Computed properties of LuTlSSe (R3m)

This crystal was built from YbTlSSe (R3m; itself made from TlYbS2 by substitution) by replacing Yb by Lu.

Structure relaxed by PBE in the program VASP. Also run on that structure: r2SCAN (VASP). Relaxed separately: the machine-learned potential MACE-MPA-0.

Computing times, on virtual CPUs of a shared server
Method | k-points | One run
PBE (VASP) | 10×10×10 | 1.8 min on 2 CPUs
r2SCAN (VASP) | 10×10×10 | 9.6 min on 1 CPU
MACE-MPA-0 | n/a | under 1 s on 1 CPU
One run is the wall time to compute the 4-atom cell from scratch, at fixed geometry with those k-points, plus any analysis of its bands, orbitals and charges, which differs between methods.

Spin-orbit coupling is left out of the properties listed below, though the crystal holds Tl. The formation energy's elemental references include the S8 molecule.

Property | PBE | MACE-MPA-0 | r2SCAN
Band gap (eV) | 1.15 | n/a | 1.42
Formation energy (eV/atom) | −1.414 | −1.431 | n/a
Volume per atom (Å³) | 26.94 | 27.02 | n/a
Bulk modulus (GPa) | n/a | 40 | n/a
Harmonic-mean electron mass (m_e) | 0.990 | n/a | 0.869
Harmonic-mean hole mass (m_e) | 0.30 | n/a | 0.32

In PBE the gap is indirect; the valence edge is mainly Se p and S p.

At 0 K, MACE-MPA-0 finds no imaginary vibration in a supercell of 16 atoms.

{"space_group": "R3m (No. 160, hexagonal axes)", "abc_angstrom": [4.026, 4.026, 23.032], "angles": [90, 90, 120], "sites": [["S", "3a", 0, 0, 0.73], ["Se", "3a", 0, 0, 0.2661], ["Lu", "3a", 0, 0, 0.0035], ["Tl", "3a", 0, 0, 0.5004]]}

Lu has 3 S at 2.70 and 3 Se at 2.84 Å; Tl has 3 S at 3.33 and 3 Se at 3.26 Å.